Relaxed structures: CaLa2Pd3

In CaLa2Pd3, one La atom in 8 was replaced by Sr, Y or Ce. All runs used one cell of 24 atoms, in which the atoms and the lattice relaxed.

CaLa2Pd3 (P4/mmm), relaxed in r2SCAN:
{"group": "P4/mmm", "cell": {"a": 3.606, "c": 10.967}, "sites": [["Ca", "1a", 0, 0, 0], ["La", "2g", 0, 0, 0.3275], ["Pd", "1d", 0.5, 0.5, 0.5], ["Pd", "2h", 0.5, 0.5, 0.1681]]}

CaLa2Pd3 (P4/mmm), relaxed in PBEsol:
{"group": "P4/mmm", "cell": {"a": 3.557, "c": 10.846}, "sites": [["Ca", "1a", 0, 0, 0], ["La", "2g", 0, 0, 0.3281], ["Pd", "1d", 0.5, 0.5, 0.5], ["Pd", "2h", 0.5, 0.5, 0.1694]]}

CaLa2Pd3 (P4/mmm), relaxed in r2SCAN+D3(BJ)-ATM:
{"group": "P4/mmm", "cell": {"a": 3.588, "c": 10.902}, "sites": [["Ca", "1a", 0, 0, 0], ["La", "2g", 0, 0, 0.3271], ["Pd", "1d", 0.5, 0.5, 0.5], ["Pd", "2h", 0.5, 0.5, 0.1662]]}

CaLa2Pd3 (P4/mmm), relaxed in HISS:
{"group": "P4/mmm", "cell": {"a": 3.629, "c": 11.114}, "sites": [["Ca", "1a", 0, 0, 0], ["La", "2g", 0, 0, 0.3294], ["Pd", "1d", 0.5, 0.5, 0.5], ["Pd", "2h", 0.5, 0.5, 0.1709]]}

CaLa2Pd3 (P4/mmm), relaxed in HSE06:
{"group": "P4/mmm", "cell": {"a": 3.621, "c": 11.065}, "sites": [["Ca", "1a", 0, 0, 0], ["La", "2g", 0, 0, 0.3291], ["Pd", "1d", 0.5, 0.5, 0.5], ["Pd", "2h", 0.5, 0.5, 0.1716]]}

Sr substituting for La in CaLa2Pd3 (P4/mmm), 1 in 8, relaxed in r2SCAN:
{"group": "I4mm", "cell": {"a": 7.222, "c": 21.879}, "sites": [["Ca", "2a", 0, 0, 0.0039], ["Ca", "2a", 0, 0, 0.4975], ["Ca", "4b", 0, 0.5, 0.4996], ["La", "2a", 0, 0, 0.3314], ["La", "2a", 0, 0, 0.6629], ["La", "2a", 0, 0, 0.841], ["La", "4b", 0, 0.5, 0.1638], ["La", "4b", 0, 0.5, 0.3357], ["Pd", "8c", 0.2344, 0.2344, 0.7525], ["Pd", "8c", 0.2406, 0.2406, 0.5814], ["Pd", "8c", 0.2456, 0.2456, 0.4159], ["Sr", "2a", 0, 0, 0.1657]]}

Sr substituting for La in CaLa2Pd3 (P4/mmm), 1 in 8, relaxed in PBEsol:
{"group": "I4mm", "cell": {"a": 7.13, "c": 21.623}, "sites": [["Ca", "2a", 0, 0, 0.0038], ["Ca", "2a", 0, 0, 0.4975], ["Ca", "4b", 0, 0.5, 0.4996], ["La", "2a", 0, 0, 0.3303], ["La", "2a", 0, 0, 0.6628], ["La", "2a", 0, 0, 0.8418], ["La", "4b", 0, 0.5, 0.1641], ["La", "4b", 0, 0.5, 0.3355], ["Pd", "8c", 0.2323, 0.2323, 0.7526], ["Pd", "8c", 0.2408, 0.2408, 0.5824], ["Pd", "8c", 0.244, 0.244, 0.4149], ["Sr", "2a", 0, 0, 0.1661]]}

Sr substituting for La in CaLa2Pd3 (P4/mmm), 1 in 8, relaxed in r2SCAN+D3(BJ)-ATM:
{"group": "I4mm", "cell": {"a": 7.185, "c": 21.753}, "sites": [["Ca", "2a", 0, 0, 0.0038], ["Ca", "2a", 0, 0, 0.4975], ["Ca", "4b", 0, 0.5, 0.4996], ["La", "2a", 0, 0, 0.3315], ["La", "2a", 0, 0, 0.6625], ["La", "2a", 0, 0, 0.8412], ["La", "4b", 0, 0.5, 0.1637], ["La", "4b", 0, 0.5, 0.3359], ["Pd", "8c", 0.2347, 0.2347, 0.7523], ["Pd", "8c", 0.2413, 0.2413, 0.5808], ["Pd", "8c", 0.246, 0.246, 0.4168], ["Sr", "2a", 0, 0, 0.1656]]}

Sr substituting for La in CaLa2Pd3 (P4/mmm), 1 in 8, relaxed in HISS:
{"group": "I4mm", "cell": {"a": 7.278, "c": 22.135}, "sites": [["Ca", "2a", 0, 0, 0.0034], ["Ca", "2a", 0, 0, 0.4978], ["Ca", "4b", 0, 0.5, 0.4995], ["La", "2a", 0, 0, 0.3313], ["La", "2a", 0, 0, 0.6642], ["La", "2a", 0, 0, 0.8391], ["La", "4b", 0, 0.5, 0.1648], ["La", "4b", 0, 0.5, 0.3351], ["Pd", "8c", 0.2355, 0.2355, 0.7527], ["Pd", "8c", 0.2402, 0.2402, 0.5826], ["Pd", "8c", 0.2458, 0.2458, 0.4145], ["Sr", "2a", 0, 0, 0.1659]]}

Sr substituting for La in CaLa2Pd3 (P4/mmm), 1 in 8, relaxed in HSE06:
{"group": "I4mm", "cell": {"a": 7.259, "c": 22.056}, "sites": [["Ca", "2a", 0, 0, 0.0035], ["Ca", "2a", 0, 0, 0.4978], ["Ca", "4b", 0, 0.5, 0.4995], ["La", "2a", 0, 0, 0.3313], ["La", "2a", 0, 0, 0.6641], ["La", "2a", 0, 0, 0.8395], ["La", "4b", 0, 0.5, 0.1646], ["La", "4b", 0, 0.5, 0.3351], ["Pd", "8c", 0.2349, 0.2349, 0.7528], ["Pd", "8c", 0.2399, 0.2399, 0.583], ["Pd", "8c", 0.2454, 0.2454, 0.4141], ["Sr", "2a", 0, 0, 0.1659]]}

Y substituting for La in CaLa2Pd3 (P4/mmm), 1 in 8, relaxed in r2SCAN:
{"group": "I4mm", "cell": {"a": 7.188, "c": 21.831}, "sites": [["Ca", "2a", 0, 0, 0.0013], ["Ca", "2a", 0, 0, 0.5005], ["Ca", "4b", 0, 0.5, 0.0004], ["La", "2a", 0, 0, 0.336], ["La", "2a", 0, 0, 0.6647], ["La", "2a", 0, 0, 0.836], ["La", "4b", 0, 0.5, 0.1638], ["La", "4b", 0, 0.5, 0.3356], ["Pd", "8c", 0.2387, 0.2387, 0.2471], ["Pd", "8c", 0.2453, 0.2453, 0.0864], ["Pd", "8c", 0.2478, 0.2478, 0.9161], ["Y", "2a", 0, 0, 0.1633]]}

Y substituting for La in CaLa2Pd3 (P4/mmm), 1 in 8, relaxed in PBEsol:
{"group": "I4mm", "cell": {"a": 7.097, "c": 21.582}, "sites": [["Ca", "2a", 0, 0, 0.0011], ["Ca", "2a", 0, 0, 0.5007], ["Ca", "4b", 0, 0.5, 0.0004], ["La", "2a", 0, 0, 0.3368], ["La", "2a", 0, 0, 0.6656], ["La", "2a", 0, 0, 0.8347], ["La", "4b", 0, 0.5, 0.1641], ["La", "4b", 0, 0.5, 0.3352], ["Pd", "8c", 0.2367, 0.2367, 0.2473], ["Pd", "8c", 0.2465, 0.2465, 0.9154], ["Pd", "8c", 0.2467, 0.2467, 0.087], ["Y", "2a", 0, 0, 0.163]]}

Y substituting for La in CaLa2Pd3 (P4/mmm), 1 in 8, relaxed in r2SCAN+D3(BJ)-ATM:
{"group": "I4mm", "cell": {"a": 7.152, "c": 21.702}, "sites": [["Ca", "2a", 0, 0, 0.0011], ["Ca", "2a", 0, 0, 0.5007], ["Ca", "4b", 0, 0.5, 0.0004], ["La", "2a", 0, 0, 0.3365], ["La", "2a", 0, 0, 0.6647], ["La", "2a", 0, 0, 0.8359], ["La", "4b", 0, 0.5, 0.1636], ["La", "4b", 0, 0.5, 0.3357], ["Pd", "8c", 0.2385, 0.2385, 0.2471], ["Pd", "8c", 0.2455, 0.2455, 0.0855], ["Pd", "8c", 0.2478, 0.2478, 0.917], ["Y", "2a", 0, 0, 0.1629]]}

Y substituting for La in CaLa2Pd3 (P4/mmm), 1 in 8, relaxed in HISS:
{"group": "I4mm", "cell": {"a": 7.231, "c": 22.142}, "sites": [["Ca", "2a", 0, 0, 0.001], ["Ca", "2a", 0, 0, 0.5006], ["Ca", "4b", 0, 0.5, 0.0003], ["La", "2a", 0, 0, 0.3347], ["La", "2a", 0, 0, 0.6654], ["La", "2a", 0, 0, 0.8351], ["La", "4b", 0, 0.5, 0.1647], ["La", "4b", 0, 0.5, 0.3348], ["Pd", "8c", 0.2397, 0.2397, 0.247], ["Pd", "8c", 0.2435, 0.2435, 0.0882], ["Pd", "8c", 0.2485, 0.2485, 0.9146], ["Y", "2a", 0, 0, 0.1645]]}

Y substituting for La in CaLa2Pd3 (P4/mmm), 1 in 8, relaxed in HSE06:
{"group": "I4mm", "cell": {"a": 7.215, "c": 22.047}, "sites": [["Ca", "2a", 0, 0, 0.0011], ["Ca", "2a", 0, 0, 0.5004], ["Ca", "4b", 0, 0.5, 0.0004], ["La", "2a", 0, 0, 0.3348], ["La", "2a", 0, 0, 0.6651], ["La", "2a", 0, 0, 0.8354], ["La", "4b", 0, 0.5, 0.1646], ["La", "4b", 0, 0.5, 0.3349], ["Pd", "8c", 0.2403, 0.2403, 0.2472], ["Pd", "8c", 0.2443, 0.2443, 0.0883], ["Pd", "8c", 0.2484, 0.2484, 0.9142], ["Y", "2a", 0, 0, 0.1644]]}
